Relaxed structures: InBi

The crystal structure of InBi was changed from P4/nmm to F-43m or NiAs type. The composition was held, and the atoms and the lattice relaxed within each structure's symmetry.

InBi (P4/nmm), relaxed in revPBE (Quantum ESPRESSO):
{"group": "P4/nmm", "origin": 2, "cell": {"a": 4.985, "c": 5.105}, "sites": [["Bi", "2c", 0.25, 0.25, 0.6155], ["In", "2a", 0.25, 0.75, 0]]}

InBi (P63/mmc), relaxed in PBE (VASP):
{"group": "P6_3/mmc", "cell": {"a": 4.384, "c": 7.687}, "sites": [["Bi", "2c", "1/3", "2/3", 0.25], ["In", "2a", 0, 0, 0]]}

InBi (P63/mmc), relaxed in revPBE (Quantum ESPRESSO):
{"group": "P6_3/mmc", "cell": {"a": 4.394, "c": 7.744}, "sites": [["Bi", "2c", "1/3", "2/3", 0.25], ["In", "2a", 0, 0, 0]]}

InBi (P63/mmc), relaxed in r2SCAN (GPAW):
{"group": "P6_3/mmc", "cell": {"a": 4.357, "c": 7.509}, "sites": [["Bi", "2c", "1/3", "2/3", 0.25], ["In", "2a", 0, 0, 0]]}

InBi (P63/mmc), relaxed in LDA (SIESTA):
{"group": "P6_3/mmc", "cell": {"a": 4.278, "c": 7.467}, "sites": [["Bi", "2c", "1/3", "2/3", 0.25], ["In", "2a", 0, 0, 0]]}
